Relaxed structures: WTiIr2O8

One point defect at a time was put into WTiIr2O8: O vacancy (site 2 of 4); O vacancy (site 4 of 4); Ir vacancy (site 2 of 2). The perfect cell has 24 atoms. Its lattice was held, and the atoms relaxed.

WTiIr2O8 (Cmm2), relaxed in PBEsol (VASP):
{"group": "Cmm2", "cell": {"a": 6.648, "b": 6.738, "c": 5.81}, "sites": [["Ir", "2a", 0, 0, 0.4888], ["Ir", "2b", 0, 0.5, 0.2558], ["O", "4d", 0.2033, 0.5, 0.9957], ["O", "4d", 0.2041, 0.5, 0.5124], ["O", "4e", 0, 0.1905, 0.7595], ["O", "4e", 0, 0.2117, 0.2358], ["Ti", "2b", 0, 0.5, 0.732], ["W", "2a", 0, 0, 0.0166]]}

A neutral O vacancy (site 2 of 4) in WTiIr2O8 (Cmm2), 24-atom cell, relaxed in r2SCAN (VASP):
23
Lattice="0 6.6321 0 -6.7202 0 0 3.3601 3.3161 5.9152" pbc="T T T"
O -3.179 1.338 0.009
O -3.179 5.294 0.009
W -3.344 3.316 0.081
W -0.19 6.632 0.165
O -4.72 3.316 1.378
O -1.94 3.316 1.389
O -5.513 6.632 1.399
Ir 0.005 3.316 1.488
Ir -2.711 6.632 1.49
Ir -0.231 6.632 2.829
Ir -3.303 3.316 2.93
O -0.118 1.997 3.019
O -0.118 4.635 3.019
O -3.207 5.334 3.001
O -3.207 7.931 3.001
Ti -3.506 6.632 4.331
Ti -0.069 3.316 4.357
O 2.06 3.316 4.44
O 1.255 6.632 4.386
O -2.1 3.316 4.606
O -1.292 6.632 4.582
O 3.214 5.265 5.881
O 3.214 7.999 5.881

A neutral O vacancy (site 2 of 4) in WTiIr2O8 (Cmm2), 24-atom cell, relaxed in PBEsol (VASP):
23
Lattice="0 6.6479 0 -6.7379 0 0 3.3689 3.324 5.81" pbc="T T T"
O -3.183 1.336 0.026
O -3.183 5.311 0.026
W -3.332 3.324 0.091
W -0.193 6.648 0.153
O -4.756 3.324 1.358
O -1.912 3.324 1.381
O -5.524 6.648 1.384
Ir 0.012 3.324 1.481
Ir -2.736 6.648 1.484
Ir -3.316 3.324 2.846
Ir -0.234 6.648 2.777
O -3.223 5.309 2.942
O -3.223 7.986 2.942
O -0.126 1.972 2.967
O -0.126 4.676 2.967
Ti -3.475 6.648 4.226
Ti -0.065 3.324 4.262
O 2.061 3.324 4.332
O 1.258 6.648 4.299
O -2.115 3.324 4.507
O -1.307 6.648 4.494
O 3.217 5.285 5.797
O 3.217 8.011 5.797

A neutral O vacancy (site 4 of 4) in WTiIr2O8 (Cmm2), 24-atom cell, relaxed in r2SCAN (VASP):
23
Lattice="0 6.6321 0 -6.7202 0 0 3.3601 3.3161 5.9152" pbc="T T T"
W 0.038 6.632 0.073
O -5.301 6.632 1.249
O -2.01 3.316 1.347
O -4.745 3.316 1.353
Ir -0.014 3.316 1.486
Ir -3.347 6.632 1.463
O -1.315 6.632 1.498
Ir -3.355 3.316 2.903
O -3.342 5.307 3.008
O -3.342 7.957 3.008
O -0.046 1.989 3.095
O -0.046 4.643 3.095
Ir -0.149 6.632 3.236
Ti 0.024 3.316 4.348
Ti -3.457 6.632 4.31
O -2.081 3.316 4.493
O 2.075 3.316 4.525
O 1.379 6.632 4.535
O -3.296 5.316 5.84
O -3.296 7.949 5.84
O -0.024 4.698 5.852
W -0.008 6.632 5.912
O -0.024 8.566 5.852

A neutral O vacancy (site 4 of 4) in WTiIr2O8 (Cmm2), 24-atom cell, relaxed in PBEsol (VASP):
23
Lattice="0 6.6479 0 -6.7379 0 0 3.3689 3.324 5.81" pbc="T T T"
W -3.345 3.324 0.037
W 0.026 6.648 0.086
O -4.789 3.324 1.334
O -5.303 6.648 1.254
O -1.965 3.324 1.352
Ir -0.004 3.324 1.483
Ir -3.37 6.648 1.452
O -1.372 6.648 1.464
Ir -3.364 3.324 2.824
O -0.041 1.964 3.038
O -0.041 4.684 3.038
O -3.357 5.293 2.95
O -3.357 8.003 2.95
Ir -0.114 6.648 3.104
Ti -3.471 6.648 4.219
Ti 0.02 3.324 4.252
O -2.097 3.324 4.394
O 2.087 3.324 4.416
O 1.372 6.648 4.438
O -0.014 4.709 5.763
O -3.315 5.329 5.753
O -3.315 7.966 5.753
O -0.014 8.586 5.763

A neutral Ir vacancy (site 2 of 2) in WTiIr2O8 (Cmm2), 24-atom cell, relaxed in r2SCAN (VASP):
23
Lattice="0 6.6321 0 -6.7202 0 0 3.3601 3.3161 5.9152" pbc="T T T"
O -3.36 1.403 0.028
O -3.36 5.23 0.028
W 0 6.632 0.197
O -5.319 6.632 1.337
O -1.402 6.632 1.337
O -4.706 3.316 1.44
O -2.015 3.316 1.44
Ir 0 3.316 1.499
Ir -3.36 6.632 1.488
Ir -3.36 3.316 2.948
O 0 2.038 3.008
O 0 4.595 3.008
O -3.36 5.296 3.007
O -3.36 7.969 3.007
Ti 0 3.316 4.272
O -2.078 3.316 4.51
O 2.078 3.316 4.51
Ti -3.36 6.632 4.456
O -1.409 6.632 4.578
O 1.409 6.632 4.578
W 0 6.632 5.685
O -3.36 5.269 5.864
O -3.36 7.995 5.864

A neutral Ir vacancy (site 2 of 2) in WTiIr2O8 (Cmm2), 24-atom cell, relaxed in PBEsol (VASP):
23
Lattice="0 6.6479 0 -6.7379 0 0 3.3689 3.324 5.81" pbc="T T T"
O -3.369 1.405 0.035
O -3.369 5.243 0.035
W 0 6.648 0.204
O -5.316 6.648 1.331
O -1.422 6.648 1.331
O -4.736 3.324 1.403
O -2.002 3.324 1.403
Ir 0 3.324 1.46
Ir -3.369 6.648 1.467
O 0 2.034 2.948
Ir -3.369 3.324 2.881
O 0 4.614 2.948
O -3.369 5.292 2.953
O -3.369 8.004 2.953
Ti 0 3.324 4.195
O -2.086 3.324 4.425
O 2.086 3.324 4.425
Ti -3.369 6.648 4.386
O -1.417 6.648 4.484
O 1.417 6.648 4.484
W 0 6.648 5.593
O -3.369 5.269 5.769
O -3.369 8.026 5.769
